Relaxed structures: CdZnTe2

In CdZnTe2, a fraction x of the Zn atoms was replaced by Mg. Every composition used one cell of 8 atoms with 2 of these sites, and the atoms and the lattice relaxed.

CdZnTe2 (I-42d), relaxed in revPBE+D3(BJ) (CP2K):
{"group": "I-42d", "cell": {"a": 6.3, "c": 12.443}, "sites": [["Cd", "4b", 0, 0, 0.5], ["Te", "8d", 0.2258, 0.75, 0.125], ["Zn", "4a", 0, 0, 0]]}

Cd2MgZnTe4 (I-4), relaxed in revPBE+D3(BJ) (CP2K):
{"group": "I-4", "cell": {"a": 6.366, "c": 12.713}, "sites": [["Cd", "2b", 0, 0, 0.5], ["Cd", "2d", 0, 0.5, 0.75], ["Mg", "2c", 0, 0.5, 0.25], ["Te", "8g", 0.2348, 0.759, 0.1212], ["Zn", "2a", 0, 0, 0]]}

CdMgTe2 (I-42d), relaxed in revPBE+D3(BJ) (CP2K):
{"group": "I-42d", "cell": {"a": 6.445, "c": 12.925}, "sites": [["Cd", "4b", 0, 0, 0.5], ["Mg", "4a", 0, 0, 0], ["Te", "8d", 0.2439, 0.75, 0.125]]}
